Relaxed structures: Bi2Te3

The amount of Si in a sheet of Bi2Te3 was varied, by putting it in place of one Bi atom in cells of 35, 20 and 10 atoms. In each cell the atoms and the in-plane lattice relaxed.

A sheet of Bi2Te3, relaxed in PBEsol (GPAW):
5
Lattice="4.3368 0 0 -2.1684 3.7558 0 0 0 20.507" pbc="T T F"
Te 2.168 1.252 6.5
Bi 0 2.504 8.222
Te 0 0 10.254
Bi 2.168 1.252 12.285
Te 0 2.504 14.007

A sheet of Bi2Te3, relaxed in SCAN (VASP):
5
Lattice="4.3841 0 0 -2.192 3.7967 0 0 0 20.507" pbc="T T F"
Te 2.192 1.266 6.48
Bi 0 2.531 8.203
Te 0 0 10.254
Bi 2.192 1.266 12.304
Te 0 2.531 14.027

Si substituting for Bi in a sheet of Bi2Te3, 7.14% Si, spin-polarized, relaxed in PBEsol (GPAW):
35
Lattice="-10.7787 3.7339 0 2.1557 -11.2016 0 0 0 20.507" pbc="T T F"
Te -0.047 -9.936 6.535
Te -6.467 -6.223 6.475
Te -2.156 -6.237 6.501
Te -8.61 -2.483 6.501
Te -4.27 -2.458 6.535
Te -0.012 -2.482 6.501
Te -6.461 1.193 6.535
Bi -8.628 -4.98 8.213
Bi -4.31 -4.973 8.213
Bi 0 -4.978 8.23
Bi -8.619 2.486 8.213
Bi -2.208 -8.69 8.285
Bi -6.461 -1.301 8.285
Bi -2.11 -1.211 8.285
Te -0.007 -7.471 10.271
Te -8.502 -7.406 10.327
Te -4.426 -7.394 10.327
Te -6.474 -3.87 10.327
Te -2.156 -3.726 10.271
Te -8.617 -0.004 10.271
Te -4.311 0 10.286
Si -6.467 -6.223 12.175
Bi 0.047 -9.99 12.299
Bi -2.178 -6.236 12.296
Bi -8.601 -2.502 12.296
Bi -4.364 -2.513 12.299
Bi 0 -2.464 12.296
Bi -6.462 1.302 12.299
Te -8.329 -5.146 13.802
Te -4.603 -5.149 13.802
Te -8.625 2.827 13.802
Te -2.114 -8.711 14.03
Te 0 -4.978 14.025
Te -2.176 -1.281 14.03
Te -6.489 -1.209 14.03

Si substituting for Bi in a sheet of Bi2Te3, 12.5% Si, spin-polarized, relaxed in PBEsol (GPAW):
20
Lattice="8.5749 0 0 -4.2875 7.4261 0 0 0 20.507" pbc="T T F"
Te 2.144 1.238 6.46
Te 6.431 1.195 6.537
Te 0.037 4.972 6.537
Te 4.251 4.972 6.537
Bi 0.004 2.473 8.229
Bi 4.284 2.473 8.229
Bi -2.144 6.193 8.229
Bi 2.144 6.188 8.385
Te -2.144 3.713 10.244
Te 0.11 0.064 10.36
Te 4.177 0.064 10.36
Te 2.144 3.586 10.36
Si 2.144 1.238 12.232
Bi 6.431 1.217 12.282
Bi 0.018 4.961 12.282
Bi 4.269 4.961 12.282
Te 0.26 2.325 13.829
Te 4.027 2.325 13.829
Te -2.144 6.489 13.829
Te 2.144 6.188 14.039

Si substituting for Bi in a sheet of Bi2Te3, 25% Si, relaxed in PBEsol (GPAW):
10
Lattice="0 7.3764 0 -4.1477 0 0 0 0 20.507" pbc="T T F"
Te -2.074 1.115 6.43
Te 0 4.942 6.539
Bi 0 2.419 8.161
Bi -2.074 6.114 8.399
Te -2.074 3.577 10.316
Te 0 0.156 10.473
Si -2.074 1.201 12.284
Bi 0 4.959 12.279
Te 0 2.248 13.737
Te -2.074 6.463 13.917

Si substituting for Bi in a sheet of Bi2Te3, 25% Si, relaxed in SCAN (VASP):
10
Lattice="0 7.4795 0 -4.2044 0 0 0 0 20.507" pbc="T T F"
Te -2.102 1.184 6.394
Te 0 5.051 6.537
Bi 0 2.48 8.099
Bi -2.102 6.212 8.413
Te -2.102 3.686 10.274
Te 0 0.18 10.503
Bi 0 5.003 12.243
Si -2.102 1.117 12.387
Te 0 2.257 13.737
Te -2.102 6.488 13.949
